Monoclinic H3CdSCl3 from first principles

H3CdSCl3 was modelled from H3CdSI3 (P1) by replacing I by Cl.

Method
VASP relaxed the cell in rev-vdW-DF2, with PBE PAW potentials (H, S, Cl, Cd), a 520 eV cutoff, Gaussian smearing of 0.02 eV. That geometry also served for the hybrid HSE06+D3(BJ) (VASP). A copy was also relaxed with the machine-learned potential PET-MAD-S 1.6+D3(BJ).

Computing times, on virtual CPUs of a shared Intel Xeon server
Method | k-points | One run
rev-vdW-DF2 (VASP) | 5×4×3 | 72 s on 1 CPU
r2SCAN+D3(BJ) (VASP) | 5×4×3 | 1.7 min on 1 CPU
B1WC (VASP) | 3×2×2 | 55 s on 2 CPUs
HSE06+D3(BJ) (VASP) | 3×2×2 | 75 s on 2 CPUs
PET-MAD-S 1.6+D3(BJ) | n/a | under 1 s on 1 CPU
One run is the wall time to compute the 8-atom cell from scratch, at fixed geometry with those k-points, plus any analysis of its bands, orbitals and charges, which differs between methods.

The cell's proportions changed by 66% as it relaxed. A machine-learned potential finds that this structure, once disturbed, distorts and gains at least 8 meV per atom. The formation energy's elemental references include the S8 molecule.

Properties
Property | rev-vdW-DF2 | HSE06+D3(BJ) | PET-MAD-S 1.6+D3(BJ)
Band gap (eV) | 1.58 | 3.01 | n/a
Formation energy (eV/atom) | −0.655 | n/a | −0.739
Volume per atom (Å³) | 17.98 | n/a | 17.59
Bulk modulus (GPa) | n/a | n/a | 36

In rev-vdW-DF2 the gap is indirect; the valence edge is mainly Cl p; the conduction edge is mainly Cd s.

Stability
At 0 K, PET-MAD-S 1.6+D3(BJ) finds it unstable, with imaginary vibration in a supercell of 64 atoms (down to 41i cm⁻¹).

Structure
The crystal is monoclinic (Pm). Its primitive cell in fractional coordinates:
a, b, c = 5.191, 5.364, 5.166 Å; α, β, γ = 91.23°, 90°, 90°
H 0.2501 0.5877 0.6151
H 0.4456 0.3676 0.3597
H 0.6412 0.5877 0.6151
S 0.4456 0.6148 0.4328
Cd 0.9456 0.0825 0.9278
Cl 0.9456 0.1049 0.4226
Cl 0.4456 0.0953 0.9092
Cl 0.9456 0.5885 0.9067